Relaxed structures: PbO

In PbO, every Pb atom was replaced by Sr, Sn or Ba. Each began in the structure of PbO, and the atoms and the lattice relaxed within its symmetry.

BaO (P4/nmm), unstable to distortion according to a learned potential, relaxed in rev-vdW-DF2 (VASP):
{"group": "P4/nmm", "origin": 2, "cell": {"a": 4.707, "c": 3.738}, "sites": [["Ba", "2c", 0.25, 0.25, 0.6989], ["O", "2a", 0.25, 0.75, 0]]}
